Relaxed structures: SrYAuSe3

The amount of Lu in SrYAuSe3 was varied, by putting it in place of one Y atom in cells of 36 and 24 atoms. In each cell the atoms and the lattice relaxed.

SrYAuSe3 (Cmcm), relaxed in HSE06:
{"group": "Cmcm", "cell": {"a": 4.142, "b": 13.801, "c": 10.697}, "sites": [["Au", "4c", 0, 0.4682, 0.25], ["Se", "4c", 0, 0.089, 0.25], ["Se", "8f", 0, 0.3585, 0.0545], ["Sr", "4c", 0, 0.2424, 0.75], ["Y", "4a", 0, 0, 0]]}

SrYAuSe3 (Cmcm), relaxed in r2SCAN+D3(BJ):
{"group": "Cmcm", "cell": {"a": 4.118, "b": 13.697, "c": 10.608}, "sites": [["Au", "4c", 0, 0.4664, 0.25], ["Se", "4c", 0, 0.0893, 0.25], ["Se", "8f", 0, 0.3565, 0.0532], ["Sr", "4c", 0, 0.2426, 0.75], ["Y", "4a", 0, 0, 0]]}

Lu substituting for Y in SrYAuSe3 (Cmcm), 16.7% Lu, relaxed in HSE06:
{"group": "C2/m", "cell": {"a": 13.813, "b": 12.409, "c": 10.696, "beta": 91.92}, "sites": [["Au", "4i", 0.031, 0.5, 0.7484], ["Au", "8j", 0.031, 0.1699, 0.7467], ["Lu", "2a", 0, 0, 0], ["Se", "4i", 0.0878, 0, 0.25], ["Se", "4i", 0.1406, 0.5, 0.9507], ["Se", "4i", 0.1419, 0.5, 0.5609], ["Se", "8j", 0.0902, 0.3339, 0.2527], ["Se", "8j", 0.1391, 0.1644, 0.9514], ["Se", "8j", 0.1422, 0.1663, 0.5601], ["Sr", "4i", 0.2406, 0, 0.761], ["Sr", "8j", 0.2425, 0.3337, 0.7609], ["Y", "2c", 0, 0, 0.5], ["Y", "4g", 0, 0.3328, 0], ["Y", "4h", 0, 0.3333, 0.5]]}

Lu substituting for Y in SrYAuSe3 (Cmcm), 16.7% Lu, relaxed in PBEsol:
{"group": "C2/m", "cell": {"a": 13.618, "b": 12.254, "c": 10.512, "beta": 90.86}, "sites": [["Au", "4i", 0.0316, 0.5, 0.7493], ["Au", "8j", 0.0317, 0.1691, 0.7474], ["Lu", "2a", 0, 0, 0], ["Se", "4i", 0.0885, 0, 0.2482], ["Se", "4i", 0.1437, 0.5, 0.949], ["Se", "4i", 0.1447, 0.5, 0.5565], ["Se", "8j", 0.0906, 0.3337, 0.2514], ["Se", "8j", 0.1418, 0.1638, 0.95], ["Se", "8j", 0.145, 0.1664, 0.5556], ["Sr", "4i", 0.2401, 0, 0.7551], ["Sr", "8j", 0.2414, 0.3334, 0.7556], ["Y", "2c", 0, 0, 0.5], ["Y", "4g", 0, 0.3327, 0], ["Y", "4h", 0, 0.3333, 0.5]]}

Lu substituting for Y in SrYAuSe3 (Cmcm), 16.7% Lu, relaxed in r2SCAN:
{"group": "C2/m", "cell": {"a": 13.817, "b": 12.409, "c": 10.697, "beta": 91.85}, "sites": [["Au", "4i", 0.0327, 0.5, 0.7475], ["Au", "8j", 0.0326, 0.1717, 0.7452], ["Lu", "2a", 0, 0, 0], ["Se", "4i", 0.0868, 0, 0.249], ["Se", "4i", 0.141, 0.5, 0.9507], ["Se", "4i", 0.1429, 0.5, 0.56], ["Se", "8j", 0.0904, 0.3342, 0.2524], ["Se", "8j", 0.1389, 0.1637, 0.9516], ["Se", "8j", 0.1434, 0.166, 0.559], ["Sr", "4i", 0.2401, 0, 0.7609], ["Sr", "8j", 0.2428, 0.3338, 0.7607], ["Y", "2c", 0, 0, 0.5], ["Y", "4g", 0, 0.3327, 0], ["Y", "4h", 0, 0.3332, 0.5]]}

Lu substituting for Y in SrYAuSe3 (Cmcm), 16.7% Lu, relaxed in r2SCAN+D3(BJ):
{"group": "C2/m", "cell": {"a": 13.698, "b": 12.335, "c": 10.602, "beta": 91.23}, "sites": [["Au", "4i", 0.0333, 0.5, 0.7483], ["Au", "8j", 0.0334, 0.1704, 0.7462], ["Lu", "2a", 0, 0, 0], ["Se", "4i", 0.0874, 0, 0.2483], ["Se", "4i", 0.1427, 0.5, 0.9501], ["Se", "4i", 0.1442, 0.5, 0.5572], ["Se", "8j", 0.0904, 0.3339, 0.2517], ["Se", "8j", 0.1406, 0.1637, 0.951], ["Se", "8j", 0.1447, 0.1662, 0.5561], ["Sr", "4i", 0.2408, 0, 0.7572], ["Sr", "8j", 0.2428, 0.3337, 0.7575], ["Y", "2c", 0, 0, 0.5], ["Y", "4g", 0, 0.3327, 0], ["Y", "4h", 0, 0.3333, 0.5]]}

Lu substituting for Y in SrYAuSe3 (Cmcm), 25% Lu, relaxed in HSE06:
{"group": "P-1", "cell": {"a": 7.201, "b": 8.268, "c": 11.464, "alpha": 68.86, "beta": 85.84, "gamma": 73.31}, "sites": [["Au", "2i", 0.0629, 0.3636, 0.7466], ["Au", "2i", 0.0639, 0.8575, 0.747], ["Lu", "1a", 0, 0, 0], ["Se", "2i", 0.1764, 0.8314, 0.2497], ["Se", "2i", 0.1797, 0.3284, 0.253], ["Se", "2i", 0.2781, 0.2014, 0.9518], ["Se", "2i", 0.279, 0.7072, 0.9522], ["Se", "2i", 0.285, 0.8987, 0.5599], ["Se", "2i", 0.2851, 0.3988, 0.56], ["Sr", "2i", 0.4839, 0.9988, 0.7613], ["Sr", "2i", 0.4848, 0.4974, 0.7616], ["Y", "1c", 0, 0.5, 0], ["Y", "2i", 0.0004, 0.7504, 0.4993]]}

Lu substituting for Y in SrYAuSe3 (Cmcm), 25% Lu, relaxed in PBEsol:
{"group": "P-1", "cell": {"a": 7.098, "b": 8.165, "c": 11.269, "alpha": 68.76, "beta": 84.83, "gamma": 73.28}, "sites": [["Au", "2i", 0.0648, 0.3624, 0.7474], ["Au", "2i", 0.0652, 0.8572, 0.7478], ["Lu", "1a", 0, 0, 0], ["Se", "2i", 0.1774, 0.8319, 0.2478], ["Se", "2i", 0.1806, 0.3289, 0.2518], ["Se", "2i", 0.2839, 0.1998, 0.9506], ["Se", "2i", 0.2847, 0.7073, 0.9508], ["Se", "2i", 0.2907, 0.8994, 0.5554], ["Se", "2i", 0.2908, 0.3998, 0.5553], ["Sr", "2i", 0.4827, 0.0021, 0.7553], ["Sr", "2i", 0.4829, 0.5004, 0.7566], ["Y", "1c", 0, 0.5, 0], ["Y", "2i", 0.0006, 0.7504, 0.4991]]}

Lu substituting for Y in SrYAuSe3 (Cmcm), 25% Lu, relaxed in r2SCAN:
{"group": "P-1", "cell": {"a": 7.204, "b": 8.264, "c": 11.462, "alpha": 68.87, "beta": 82.27, "gamma": 73.33}, "sites": [["Au", "2i", 0.0655, 0.11, 0.2551], ["Au", "2i", 0.0667, 0.6014, 0.2545], ["Lu", "1a", 0, 0, 0], ["Se", "2i", 0.1753, 0.0809, 0.7513], ["Se", "2i", 0.1803, 0.5813, 0.7471], ["Se", "2i", 0.2776, 0.1525, 0.048], ["Se", "2i", 0.2787, 0.6606, 0.0476], ["Se", "2i", 0.2873, 0.4579, 0.4408], ["Se", "2i", 0.2875, 0.9576, 0.4408], ["Sr", "2i", 0.4838, 0.7605, 0.2386], ["Sr", "2i", 0.4846, 0.2589, 0.238], ["Y", "1c", 0, 0.5, 0], ["Y", "2i", 0.0007, 0.2495, 0.5009]]}

Lu substituting for Y in SrYAuSe3 (Cmcm), 25% Lu, relaxed in r2SCAN+D3(BJ):
{"group": "P-1", "cell": {"a": 7.142, "b": 8.218, "c": 11.361, "alpha": 68.8, "beta": 82.75, "gamma": 73.27}, "sites": [["Au", "2i", 0.0676, 0.1091, 0.2541], ["Au", "2i", 0.0686, 0.6018, 0.2535], ["Lu", "1a", 0, 0, 0], ["Se", "2i", 0.1756, 0.0806, 0.7518], ["Se", "2i", 0.1801, 0.5812, 0.7477], ["Se", "2i", 0.2813, 0.1515, 0.0482], ["Se", "2i", 0.2824, 0.6596, 0.0478], ["Se", "2i", 0.29, 0.4556, 0.4436], ["Se", "2i", 0.2902, 0.9557, 0.4437], ["Sr", "2i", 0.4845, 0.7585, 0.2419], ["Sr", "2i", 0.4852, 0.2574, 0.2407], ["Y", "1c", 0, 0.5, 0], ["Y", "2i", 0.0007, 0.2494, 0.501]]}
